Crystal record: Ca3ZnMnO6 (R-3c)

The starting structure is Materials Project mp-19224.

Method
VASP relaxed the atoms and the lattice in PBE+U, with PBE PAW potentials (O, Ca_pv, Mn_pv, Zn), a 520 eV cutoff, Gaussian smearing of 0.05 eV, U = 3.9 eV on Mn d and 4×4×4 k-points along the computed cell's own vectors. r2SCAN was run once at that geometry, with no U, from the same starting spins. The spins are collinear and spin–orbit coupling is left out, so no moment has an orbital part. An atom's moment is the part within a sphere round it, so the atoms' moments needn't add up to the cell's. In a test, such moments on V to Ni lay typically 0.2 to 0.4 μB from measured ordered moments. In a test, a search of spin orders like the one below ended with antiparallel spins for three in four known antiferromagnets, and with parallel ones for seven in eight ferromagnets.

Computing times, on virtual CPUs of a shared Intel Xeon server
Method | k-points | Work | Runs | Total CPU time
PBE+U (VASP) | 4×4×4 | 1 cell of 22 atoms, relaxed | 4 | 59 min
r2SCAN (VASP) | 4×4×4 | 1 cell of 22 atoms, fixed geometry | 1 | 41 min
A total includes any relaxation, mostly from another method's geometry, and further runs for band edges, spin states, other properties or references, whose cells and meshes can differ.

The PBE+U formation energy is against the pure elements, each relaxed by the same method but with no U on Mn. It includes the fitted corrections of Wang et al. (2021) that the Materials Project uses: −0.687 eV for each O and −1.668 eV for each Mn. In a test on known compounds, such values lay typically 0.05 eV per atom from measured enthalpies, and over 0.18 in one case of ten. It doesn't show whether the crystal is stable against other compounds.

Results
Property | Method and value
Net spin moment of the 22-atom cell | PBE+U gives 0.00 μB, r2SCAN gives 0.00 μB
Formation energy | PBE+U gives −2.691 eV/atom
Volume | PBE+U gives 11.95 Å³ per atom

In PBE+U the state given has antiparallel spins that cancel, and a gap at the computed k-points. Its spins started with sizes of 5 μB on Mn. The crystal was first relaxed from a start with parallel spins, and one other pattern of signs was then tried at that geometry. That lay 4 meV per atom of Mn below the first state, so it was relaxed in its turn and is the one given. The first had parallel spins, with a net moment of 6.00 μB for this cell. So small a difference leaves the true order open. The relaxation kept the symmetry of the atoms and their starting spins. Any distortions of under 0.02 Å were then averaged out.

Structure
The crystal is trigonal (R-3c). Its 22-atom cell in JSON:
{"lattice_angstrom": [[4.6066, 2.6596, 3.5774], [-4.6066, 2.6596, 3.5774], [0.0, -5.3192, 3.5774]], "species": ["O", "O", "O", "O", "O", "O", "O", "O", "O", "O", "O", "O", "Ca", "Ca", "Ca", "Ca", "Ca", "Ca", "Mn", "Mn", "Zn", "Zn"], "fractional": [[0.2127, 0.4187, 0.5468], [0.7873, 0.5813, 0.4532], [0.5813, 0.4532, 0.7873], [0.4532, 0.7873, 0.5813], [0.0468, 0.9187, 0.7127], [0.9187, 0.7127, 0.0468], [0.2873, 0.9532, 0.0813], [0.0813, 0.2873, 0.9532], [0.9532, 0.0813, 0.2873], [0.5468, 0.2127, 0.4187], [0.4187, 0.5468, 0.2127], [0.7127, 0.0468, 0.9187], [0.6109, 0.8891, 0.25], [0.1109, 0.75, 0.3891], [0.75, 0.3891, 0.1109], [0.3891, 0.1109, 0.75], [0.8891, 0.25, 0.6109], [0.25, 0.6109, 0.8891], [0.5, 0.5, 0.5], [0.0, 0.0, 0.0], [0.75, 0.75, 0.75], [0.25, 0.25, 0.25]]}

Spin moments in μB, in the same order of atoms:
PBE+U: −0.03 −0.03 −0.03 −0.03 0.03 0.03 0.03 0.03 0.03 −0.03 −0.03 0.03 0.00 0.00 0.00 0.00 0.00 0.00 3.03 −3.03 0.00 0.00
r2SCAN: 0.00 0.00 0.00 0.00 0.00 0.00 0.00 0.00 0.00 0.00 0.00 0.00 0.00 0.00 0.00 0.00 0.00 0.00 2.83 −2.83 0.00 0.00

Experiment
The measured lattice constant a is 9.133 Å at 25 K (Lee et al., 2025), while PBE+U gives 9.213 Å. The measured lattice constant c is 10.623 Å at 25 K (Lee et al., 2025), while PBE+U gives 10.732 Å. The measured ordered moment of Mn is 2.43 μB (Kawasaki et al., 1999; it includes the orbital moment), while PBE+U gives 3.03 μB.